Relaxed structures: Sc2Pt3Sn

Films of Sc2Pt3Sn with (10-10) faces were cut to different thicknesses. Each has the bulk's composition, and bare surfaces. Indices refer to the conventional cell of the ordered crystal (P-3m1). On the cubic axes of the simpler crystal in which Sc and Sn aren't told apart, (10-10) is of the type {211}. The in-plane lattice was held at the bulk's, and all atoms relaxed.

The (10-10) surface of Sc2Pt3Sn (P-3m1), 4.0 Å film, relaxed in r2SCAN:
12
Lattice="4.6221 0 0 0 11.5416 0 0 0 15.6548" pbc="T T F"
Sc 0 2.113 6.426
Sn 0 7.696 6.494
Pt 0 4.848 6.657
Pt 0 10.434 6.929
Pt 2.311 2.905 7.543
Sc 2.311 0 7.827
Sc 2.311 5.771 7.827
Pt 2.311 8.637 8.112
Pt 0 1.108 8.726
Pt 0 6.694 8.998
Sn 0 3.846 9.16
Sc 0 9.428 9.229

The (10-10) surface of Sc2Pt3Sn (P-3m1), 4.0 Å film, relaxed in PBEsol:
12
Lattice="4.5938 0 0 0 11.4576 0 0 0 15.6548" pbc="T T F"
Sc 0 2.106 6.421
Sn 0 7.636 6.483
Pt 0 4.807 6.669
Pt 0 10.347 6.95
Pt 2.297 2.889 7.563
Sc 2.297 0 7.827
Sc 2.297 5.729 7.827
Pt 2.297 8.569 8.091
Pt 0 1.11 8.705
Pt 0 6.651 8.986
Sn 0 3.822 9.172
Sc 0 9.352 9.234

The (10-10) surface of Sc2Pt3Sn (P-3m1), 8.0 Å film, relaxed in r2SCAN:
24
Lattice="4.6221 0 0 0 11.5416 0 0 0 19.637" pbc="T T F"
Sc 0 1.985 6.563
Sn 0 7.737 6.585
Pt 0 4.869 6.685
Pt 0 10.561 6.861
Pt 2.311 2.76 7.585
Sc 2.311 5.798 7.647
Sc 2.311 11.493 7.72
Pt 2.311 8.585 7.91
Sn 0 3.862 9.138
Pt 0 0.875 9.234
Sc 0 9.569 9.307
Pt 0 6.736 9.432
Pt 2.311 4.805 10.205
Sc 2.311 1.973 10.33
Pt 2.311 10.667 10.403
Sn 2.311 7.68 10.499
Pt 0 2.957 11.727
Sc 0 0.049 11.917
Sc 0 5.744 11.99
Pt 0 8.782 12.052
Pt 2.311 0.981 12.776
Pt 2.311 6.673 12.952
Sn 2.311 3.805 13.052
Sc 2.311 9.557 13.074

The (10-10) surface of Sc2Pt3Sn (P-3m1), 8.0 Å film, relaxed in PBEsol:
24
Lattice="4.5938 0 0 0 11.4576 0 0 0 19.637" pbc="T T F"
Sc 0 2.033 6.611
Sn 0 7.717 6.608
Pt 0 4.872 6.77
Pt 0 10.536 6.91
Pt 2.297 2.889 7.599
Sc 2.297 0.031 7.735
Sc 2.297 5.831 7.677
Pt 2.297 8.659 7.872
Pt 0 0.849 9.247
Sn 0 3.79 9.199
Sc 0 9.494 9.307
Pt 0 6.625 9.403
Pt 2.297 4.833 10.234
Sc 2.297 1.964 10.33
Sn 2.297 7.667 10.438
Pt 2.297 10.609 10.39
Pt 0 2.799 11.765
Sc 0 11.426 11.902
Sc 0 5.626 11.96
Pt 0 8.568 12.038
Pt 2.297 0.921 12.727
Pt 2.297 6.585 12.867
Sn 2.297 3.741 13.029
Sc 2.297 9.425 13.026

The (10-10) surface of Sc2Pt3Sn (P-3m1), 11.9 Å film, relaxed in r2SCAN:
36
Lattice="4.6221 0 0 0 11.5416 0 0 0 23.6192" pbc="T T F"
Sc 0 2.063 6.538
Sn 0 7.853 6.527
Pt 0 4.87 6.665
Pt 0 10.654 6.795
Pt 2.311 2.786 7.637
Sc 2.311 5.85 7.554
Sc 2.311 11.531 7.716
Pt 2.311 8.558 8.066
Pt 0 1.01 9.181
Sn 0 3.945 9.158
Pt 0 6.86 9.219
Sc 0 9.656 9.212
Pt 2.311 5.068 10.129
Sc 2.311 2.034 10.359
Pt 2.311 10.781 10.442
Sn 2.311 7.755 10.674
Pt 0 2.741 11.74
Sc 0 0 11.81
Sc 0 5.771 11.81
Pt 0 8.8 11.879
Sn 2.311 3.786 12.945
Pt 2.311 0.76 13.177
Sc 2.311 9.508 13.26
Pt 2.311 6.473 13.49
Sc 0 1.885 14.407
Pt 0 4.682 14.4
Pt 0 10.531 14.438
Sn 0 7.596 14.461
Pt 2.311 2.983 15.553
Sc 2.311 0.01 15.903
Pt 2.311 8.755 15.982
Sc 2.311 5.692 16.065
Pt 0 0.887 16.824
Pt 0 6.672 16.955
Sn 0 3.688 17.092
Sc 0 9.479 17.081

The (10-10) surface of Sc2Pt3Sn (P-3m1), 11.9 Å film, relaxed in PBEsol:
36
Lattice="4.5938 0 0 0 11.4576 0 0 0 23.6192" pbc="T T F"
Sc 0 2.043 6.57
Sn 0 7.785 6.554
Pt 0 4.837 6.705
Pt 0 10.567 6.847
Sc 2.297 5.81 7.596
Pt 2.297 2.805 7.668
Sc 2.297 11.451 7.746
Pt 2.297 8.524 8.089
Pt 0 0.982 9.184
Sn 0 3.9 9.18
Pt 0 6.792 9.228
Sc 0 9.576 9.242
Pt 2.297 5.029 10.173
Sc 2.297 2.011 10.361
Pt 2.297 10.691 10.466
Sn 2.297 7.704 10.691
Pt 0 2.71 11.725
Sc 0 0 11.81
Sc 0 5.729 11.81
Pt 0 8.748 11.894
Sn 2.297 3.754 12.928
Pt 2.297 0.767 13.153
Sc 2.297 9.447 13.258
Pt 2.297 6.429 13.446
Sc 0 1.881 14.377
Pt 0 4.666 14.391
Sn 0 7.557 14.439
Pt 0 10.476 14.435
Pt 2.297 2.933 15.53
Sc 2.297 0.007 15.873
Sc 2.297 5.648 16.024
Pt 2.297 8.653 15.952
Pt 0 0.89 16.772
Pt 0 6.621 16.914
Sc 0 9.414 17.049
Sn 0 3.672 17.065
